Ti2Nb3MoC4 (P3m1)

Ti2Nb3MoC4 was built from Ti2Nb3CrC4 (P3m1; itself made from Ti3C2 by substitution) by replacing Cr by Mo.

We optimised the atoms and lattice with plane-wave PBEsol in VASP, keeping the symmetry. For comparison we relaxed it with the machine-learned potential PET-OMat-S.

Computing times, on virtual CPUs of a shared Intel Xeon server
Method | k-points | One run
PBEsol (VASP) | 13×13×2 | not given
r2SCAN (GPAW) | 13×13×2 | 2.5 min on 8 CPUs
TM (VASP) | 13×13×2 | not given
PET-OMat-S | n/a | under 1 s on 1 CPU
One run is the wall time to compute the 10-atom cell from scratch, at fixed geometry with those k-points, plus any analysis of its bands, orbitals and charges, which differs between methods.

A machine-learned potential finds that this structure, once disturbed, distorts and gains at least 130 meV per atom. The formation energy's elemental references include diamond-cubic C. The density of states is a broadened average over interpolated bands, and can be 20% or more from the value at the Fermi level itself.

The crystal is trigonal (P3m1). Its primitive cell in JSON:
{"lattice_angstrom": [[3.0744, 0.0, 0.0], [-1.5372, 2.6625, 0.0], [0.0, 0.0, 15.1896]], "species": ["C", "C", "C", "C", "Ti", "Ti", "Mo", "Nb", "Nb", "Nb"], "fractional": [[0.6667, 0.3333, 0.9183], [0.3333, 0.6667, 0.4129], [0.6667, 0.3333, 0.5825], [0.3333, 0.6667, 0.0854], [0.6667, 0.3333, 0.3418], [0.0, 0.0, 0.0016], [0.0, 0.0, 0.4961], [0.3333, 0.6667, 0.8408], [0.6667, 0.3333, 0.1623], [0.3333, 0.6667, 0.6583]]}

At 0 K, PET-OMat-S finds it unstable, with imaginary vibration at the zone centre (down to 62i cm⁻¹).

Method | Formation energy (eV/atom) | Volume per atom (Å³) | Density of states at E_F (states/eV per atom)
PBEsol | −0.410 | 12.43 | 0.74
PET-OMat-S | −0.390 | 12.99 | n/a

It has no band gap in PBEsol, and the states at the Fermi level are mainly Nb d and Ti d.